Hf2VS3Se3 (Cm)

The starting structure is that of HfS2 (P-3m1), with 1/2 of the S replaced by Se and 1/3 of the Hf replaced by V in one ordered arrangement.

The geometry is from rVV10 (our DFT code, 420 eV cutoff) under symmetry constraints. Single-point runs followed with the hybrid HSE12s (our DFT code).

Computing times, on virtual CPUs of a shared AMD EPYC server
Method | k-points | One run
rVV10 (our DFT code) | 8×5×8 | 2 min on 4 CPUs
HSE12s (our DFT code) | 4×3×4 | 2.3 min on 4 CPUs
HSE06+D3(BJ) (our DFT code) | 8×5×8 | 4 min on 16 CPUs
One run is the wall time to compute the 9-atom cell from scratch, at fixed geometry with those k-points, plus any analysis of its bands, orbitals and charges, which differs between methods.

The formation energy's elemental references include the S8 molecule. HSE12s is a refit of the screened hybrid HSE06, with more exact exchange of half the range. The density of states is a broadened average over interpolated bands, and can be 20% or more from the value at the Fermi level itself. Bulk Hf2VS3Se3 was computed with parallel spins. At its relaxed geometry under rVV10, the lower of two antiparallel starts ends within 15 meV per magnetic atom, so the true order is left open. The geometry comes from the rVV10 functional, which tends to make lattice constants too large, by up to about 3%.

The crystal is monoclinic (Cm). Its primitive cell in extended XYZ format, in Å:
9
Lattice="0 3.6208 0 -0.0038 0 5.9469 9.4369 -1.8104 -0.0057" pbc="T T T"
S 5.341 1.81 1.372
S 2.124 0 1.478
S 1.037 1.81 4.508
V 6.259 0 0.054
Se 8.28 0 1.625
Se 7.237 1.81 4.42
Se 4.269 0 4.322
Hf 9.431 1.81 -0.002
Hf 3.194 1.81 0.036

Formation energy (eV/atom): rVV10 gives −1.219
Spin moment per atom (μB): rVV10 gives 0.12, HSE12s gives 0.19
Volume per atom (Å³): rVV10 gives 22.58
Density of states at E_F (states/eV per atom): rVV10 gives 0.49

It has no band gap in rVV10. r2SCAN+D3(BJ) in the program GPAW has no result, as it didn't converge within the allowed steps.